Relaxed structures: TiGaSi

Biaxial strain was applied to TiGaSi in the (001) plane. Positive strain is tensile. Indices refer to the conventional cell of the ordered crystal (Cmcm). The atoms and the rest of the lattice relaxed, so that the only stress is the imposed one.

TiGaSi (Cmcm), relaxed in LDA (GPAW):
{"group": "Cmcm", "cell": {"a": 3.603, "b": 13.373, "c": 3.581}, "sites": [["Ga", "4c", 0, 0.2473, 0.25], ["Si", "4c", 0, 0.437, 0.75], ["Ti", "4c", 0, 0.0919, 0.75]]}

TiGaSi (Cmcm), relaxed in r2SCAN-L (VASP):
{"group": "Cmcm", "cell": {"a": 3.646, "b": 13.647, "c": 3.618}, "sites": [["Ga", "4c", 0, 0.2475, 0.25], ["Si", "4c", 0, 0.4391, 0.75], ["Ti", "4c", 0, 0.092, 0.75]]}

TiGaSi (Cmcm), relaxed in HISS (our DFT code):
{"group": "Cmcm", "cell": {"a": 3.655, "b": 13.356, "c": 3.592}, "sites": [["Ga", "4c", 0, 0.2467, 0.75], ["Si", "4c", 0, 0.4363, 0.25], ["Ti", "4c", 0, 0.0895, 0.25]]}

TiGaSi (Cmcm), -2.4% biaxial strain in the (001) plane, relaxed in r2SCAN (our DFT code):
{"group": "Cmcm", "cell": {"a": 3.558, "b": 13.266, "c": 3.669}, "sites": [["Ga", "4c", 0, 0.2459, 0.25], ["Si", "4c", 0, 0.4373, 0.75], ["Ti", "4c", 0, 0.0914, 0.75]]}

TiGaSi (Cmcm), -2.4% biaxial strain in the (001) plane, relaxed in PBEsol (our DFT code):
{"group": "Cmcm", "cell": {"a": 3.542, "b": 13.145, "c": 3.658}, "sites": [["Ga", "4c", 0, 0.246, 0.75], ["Si", "4c", 0, 0.436, 0.25], ["Ti", "4c", 0, 0.0912, 0.25]]}

TiGaSi (Cmcm), -2.4% biaxial strain in the (001) plane, relaxed in r2SCAN+SOC (our DFT code):
{"group": "Cmcm", "cell": {"a": 3.558, "b": 13.272, "c": 3.669}, "sites": [["Ga", "4c", 0, 0.2459, 0.75], ["Si", "4c", 0, 0.4373, 0.25], ["Ti", "4c", 0, 0.0915, 0.25]]}

TiGaSi (Cmcm), -2.4% biaxial strain in the (001) plane, relaxed in HSE06 (our DFT code):
{"group": "Cmcm", "cell": {"a": 3.579, "b": 13.129, "c": 3.659}, "sites": [["Ga", "4c", 0, 0.2458, 0.75], ["Si", "4c", 0, 0.4353, 0.25], ["Ti", "4c", 0, 0.0899, 0.25]]}

TiGaSi (Cmcm), -2.4% biaxial strain in the (001) plane, relaxed in HISS (our DFT code):
{"group": "Cmcm", "cell": {"a": 3.568, "b": 13.034, "c": 3.635}, "sites": [["Ga", "4c", 0, 0.2459, 0.25], ["Si", "4c", 0, 0.435, 0.75], ["Ti", "4c", 0, 0.0897, 0.75]]}

TiGaSi (Cmcm), -2.4% biaxial strain in the (001) plane, relaxed in LDA (CP2K):
{"group": "Cmcm", "cell": {"a": 3.505, "b": 13.104, "c": 3.624}, "sites": [["Ga", "4c", 0, 0.2456, 0.25], ["Si", "4c", 0, 0.4366, 0.75], ["Ti", "4c", 0, 0.0921, 0.75]]}

TiGaSi (Cmcm), -1.2% biaxial strain in the (001) plane, relaxed in r2SCAN (our DFT code):
{"group": "Cmcm", "cell": {"a": 3.602, "b": 13.43, "c": 3.645}, "sites": [["Ga", "4c", 0, 0.2465, 0.75], ["Si", "4c", 0, 0.4379, 0.25], ["Ti", "4c", 0, 0.0915, 0.25]]}

TiGaSi (Cmcm), -1.2% biaxial strain in the (001) plane, relaxed in PBEsol (our DFT code):
{"group": "Cmcm", "cell": {"a": 3.585, "b": 13.306, "c": 3.632}, "sites": [["Ga", "4c", 0, 0.2467, 0.25], ["Si", "4c", 0, 0.4365, 0.75], ["Ti", "4c", 0, 0.0913, 0.75]]}

TiGaSi (Cmcm), -1.2% biaxial strain in the (001) plane, relaxed in r2SCAN+SOC (our DFT code):
{"group": "Cmcm", "cell": {"a": 3.602, "b": 13.436, "c": 3.644}, "sites": [["Ga", "4c", 0, 0.2465, 0.75], ["Si", "4c", 0, 0.4379, 0.25], ["Ti", "4c", 0, 0.0916, 0.25]]}

TiGaSi (Cmcm), -1.2% biaxial strain in the (001) plane, relaxed in HSE06 (our DFT code):
{"group": "Cmcm", "cell": {"a": 3.623, "b": 13.291, "c": 3.636}, "sites": [["Ga", "4c", 0, 0.2463, 0.75], ["Si", "4c", 0, 0.4359, 0.25], ["Ti", "4c", 0, 0.0898, 0.25]]}

TiGaSi (Cmcm), -1.2% biaxial strain in the (001) plane, relaxed in HISS (our DFT code):
{"group": "Cmcm", "cell": {"a": 3.612, "b": 13.195, "c": 3.613}, "sites": [["Ga", "4c", 0, 0.2463, 0.75], ["Si", "4c", 0, 0.4356, 0.25], ["Ti", "4c", 0, 0.0896, 0.25]]}

TiGaSi (Cmcm), -1.2% biaxial strain in the (001) plane, relaxed in LDA (CP2K):
{"group": "Cmcm", "cell": {"a": 3.548, "b": 13.265, "c": 3.597}, "sites": [["Ga", "4c", 0, 0.2462, 0.25], ["Si", "4c", 0, 0.437, 0.75], ["Ti", "4c", 0, 0.0922, 0.75]]}

TiGaSi (Cmcm), +1.2% biaxial strain in the (001) plane, relaxed in r2SCAN (our DFT code):
{"group": "Cmcm", "cell": {"a": 3.689, "b": 13.756, "c": 3.59}, "sites": [["Ga", "4c", 0, 0.2478, 0.75], ["Si", "4c", 0, 0.4388, 0.25], ["Ti", "4c", 0, 0.092, 0.25]]}

TiGaSi (Cmcm), +1.2% biaxial strain in the (001) plane, relaxed in PBEsol (our DFT code):
{"group": "Cmcm", "cell": {"a": 3.672, "b": 13.629, "c": 3.575}, "sites": [["Ga", "4c", 0, 0.248, 0.75], ["Si", "4c", 0, 0.4373, 0.25], ["Ti", "4c", 0, 0.0918, 0.25]]}

TiGaSi (Cmcm), +1.2% biaxial strain in the (001) plane, relaxed in r2SCAN+SOC (our DFT code):
{"group": "Cmcm", "cell": {"a": 3.689, "b": 13.762, "c": 3.59}, "sites": [["Ga", "4c", 0, 0.2477, 0.75], ["Si", "4c", 0, 0.4388, 0.25], ["Ti", "4c", 0, 0.092, 0.25]]}

TiGaSi (Cmcm), +1.2% biaxial strain in the (001) plane, relaxed in HSE06 (our DFT code):
{"group": "Cmcm", "cell": {"a": 3.711, "b": 13.614, "c": 3.591}, "sites": [["Ga", "4c", 0, 0.247, 0.75], ["Si", "4c", 0, 0.437, 0.25], ["Ti", "4c", 0, 0.0896, 0.25]]}

TiGaSi (Cmcm), +1.2% biaxial strain in the (001) plane, relaxed in HISS (our DFT code):
{"group": "Cmcm", "cell": {"a": 3.699, "b": 13.515, "c": 3.57}, "sites": [["Ga", "4c", 0, 0.2469, 0.25], ["Si", "4c", 0, 0.4368, 0.75], ["Ti", "4c", 0, 0.0894, 0.75]]}

TiGaSi (Cmcm), +1.2% biaxial strain in the (001) plane, relaxed in LDA (CP2K):
{"group": "Cmcm", "cell": {"a": 3.634, "b": 13.587, "c": 3.541}, "sites": [["Ga", "4c", 0, 0.2475, 0.75], ["Si", "4c", 0, 0.4378, 0.25], ["Ti", "4c", 0, 0.0927, 0.25]]}

TiGaSi (Cmcm), +2.4% biaxial strain in the (001) plane, relaxed in r2SCAN (our DFT code):
{"group": "Cmcm", "cell": {"a": 3.733, "b": 13.919, "c": 3.561}, "sites": [["Ga", "4c", 0, 0.2484, 0.25], ["Si", "4c", 0, 0.4391, 0.75], ["Ti", "4c", 0, 0.0923, 0.75]]}

TiGaSi (Cmcm), +2.4% biaxial strain in the (001) plane, relaxed in PBEsol (our DFT code):
{"group": "Cmcm", "cell": {"a": 3.716, "b": 13.791, "c": 3.545}, "sites": [["Ga", "4c", 0, 0.2487, 0.75], ["Si", "4c", 0, 0.4377, 0.25], ["Ti", "4c", 0, 0.092, 0.25]]}

TiGaSi (Cmcm), +2.4% biaxial strain in the (001) plane, relaxed in LDA (GPAW):
{"group": "Cmcm", "cell": {"a": 3.69, "b": 13.694, "c": 3.523}, "sites": [["Ga", "4c", 0, 0.2486, 0.75], ["Si", "4c", 0, 0.4377, 0.25], ["Ti", "4c", 0, 0.0922, 0.25]]}

TiGaSi (Cmcm), +2.4% biaxial strain in the (001) plane, relaxed in r2SCAN-L (VASP):
{"group": "Cmcm", "cell": {"a": 3.733, "b": 13.976, "c": 3.557}, "sites": [["Ga", "4c", 0, 0.2479, 0.25], ["Si", "4c", 0, 0.4398, 0.75], ["Ti", "4c", 0, 0.0924, 0.75]]}

TiGaSi (Cmcm), +2.4% biaxial strain in the (001) plane, relaxed in r2SCAN+SOC (our DFT code):
{"group": "Cmcm", "cell": {"a": 3.733, "b": 13.925, "c": 3.563}, "sites": [["Ga", "4c", 0, 0.2483, 0.25], ["Si", "4c", 0, 0.4391, 0.75], ["Ti", "4c", 0, 0.0922, 0.75]]}

TiGaSi (Cmcm), +2.4% biaxial strain in the (001) plane, relaxed in HSE06 (our DFT code):
{"group": "Cmcm", "cell": {"a": 3.755, "b": 13.775, "c": 3.567}, "sites": [["Ga", "4c", 0, 0.2473, 0.75], ["Si", "4c", 0, 0.4374, 0.25], ["Ti", "4c", 0, 0.0897, 0.25]]}

TiGaSi (Cmcm), +2.4% biaxial strain in the (001) plane, relaxed in HISS (our DFT code):
{"group": "Cmcm", "cell": {"a": 3.743, "b": 13.675, "c": 3.55}, "sites": [["Ga", "4c", 0, 0.247, 0.75], ["Si", "4c", 0, 0.4372, 0.25], ["Ti", "4c", 0, 0.0892, 0.25]]}

TiGaSi (Cmcm), +2.4% biaxial strain in the (001) plane, other dimensions held, relaxed in r2SCAN (our DFT code):
{"group": "Cmcm", "cell": {"a": 3.733, "b": 13.919, "c": 3.619}, "sites": [["Ga", "4c", 0, 0.2476, 0.25], ["Si", "4c", 0, 0.4395, 0.75], ["Ti", "4c", 0, 0.092, 0.75]]}

TiGaSi (Cmcm), +2.4% biaxial strain in the (001) plane, other dimensions held, relaxed in PBEsol (our DFT code):
{"group": "Cmcm", "cell": {"a": 3.716, "b": 13.791, "c": 3.605}, "sites": [["Ga", "4c", 0, 0.2479, 0.75], ["Si", "4c", 0, 0.438, 0.25], ["Ti", "4c", 0, 0.0917, 0.25]]}

TiGaSi (Cmcm), +2.4% biaxial strain in the (001) plane, other dimensions held, relaxed in r2SCAN+SOC (our DFT code):
{"group": "Cmcm", "cell": {"a": 3.733, "b": 13.925, "c": 3.617}, "sites": [["Ga", "4c", 0, 0.2476, 0.25], ["Si", "4c", 0, 0.4395, 0.75], ["Ti", "4c", 0, 0.0919, 0.75]]}

TiGaSi (Cmcm), +2.4% biaxial strain in the (001) plane, other dimensions held, relaxed in HSE06 (our DFT code):
{"group": "Cmcm", "cell": {"a": 3.755, "b": 13.775, "c": 3.613}, "sites": [["Ga", "4c", 0, 0.2467, 0.75], ["Si", "4c", 0, 0.4376, 0.25], ["Ti", "4c", 0, 0.0895, 0.25]]}

TiGaSi (Cmcm), +2.4% biaxial strain in the (001) plane, other dimensions held, relaxed in HISS (our DFT code):
{"group": "Cmcm", "cell": {"a": 3.743, "b": 13.675, "c": 3.591}, "sites": [["Ga", "4c", 0, 0.2466, 0.75], ["Si", "4c", 0, 0.4374, 0.25], ["Ti", "4c", 0, 0.0891, 0.25]]}

TiGaSi (Cmcm), +2.4% biaxial strain in the (001) plane, other dimensions held, relaxed in LDA (CP2K):
{"group": "Cmcm", "cell": {"a": 3.677, "b": 13.749, "c": 3.57}, "sites": [["Ga", "4c", 0, 0.2473, 0.75], ["Si", "4c", 0, 0.4384, 0.25], ["Ti", "4c", 0, 0.0927, 0.25]]}
